Relaxed structures: FeCoAl2

In FeCoAl2, one Co atom in 8 was replaced by Ga, Ir or Pt. All runs used one cell of 32 atoms, in which the atoms and the lattice relaxed.

Ga substituting for Co in FeCoAl2 (P4/mmm), 1 in 8, spin-polarized, relaxed in PBEsol:
{"group": "I4/mmm", "cell": {"a": 8.011, "c": 11.502}, "sites": [["Al", "16n", 0, 0.249, 0.1235], ["Al", "16n", 0, 0.2595, 0.3681], ["Co", "2a", 0, 0, 0], ["Co", "4c", 0, 0.5, 0], ["Co", "4d", 0, 0.5, 0.25], ["Co", "4e", 0, 0, 0.2493], ["Fe", "8f", 0.25, 0.25, 0.25], ["Fe", "8h", 0.2444, 0.2444, 0.5], ["Ga", "2b", 0, 0, 0.5]]}

Ir substituting for Co in FeCoAl2 (P4/mmm), 1 in 8, spin-polarized, relaxed in PBEsol:
{"group": "I4/mmm", "cell": {"a": 8.073, "c": 11.304}, "sites": [["Al", "16n", 0, 0.2493, 0.3752], ["Al", "16n", 0, 0.255, 0.1274], ["Co", "2b", 0, 0, 0.5], ["Co", "4c", 0, 0.5, 0], ["Co", "4d", 0, 0.5, 0.25], ["Co", "4e", 0, 0, 0.2503], ["Fe", "8f", 0.25, 0.25, 0.25], ["Fe", "8h", 0.2494, 0.2494, 0.5], ["Ir", "2a", 0, 0, 0]]}

Pt substituting for Co in FeCoAl2 (P4/mmm), 1 in 8, spin-polarized, relaxed in PBEsol:
{"group": "I4/mmm", "cell": {"a": 8.063, "c": 11.347}, "sites": [["Al", "16n", 0, 0.2491, 0.3755], ["Al", "16n", 0, 0.2574, 0.1286], ["Co", "2b", 0, 0, 0.5], ["Co", "4c", 0, 0.5, 0], ["Co", "4d", 0, 0.5, 0.25], ["Co", "4e", 0, 0, 0.2498], ["Fe", "8f", 0.25, 0.25, 0.25], ["Fe", "8h", 0.2497, 0.2497, 0], ["Pt", "2a", 0, 0, 0]]}
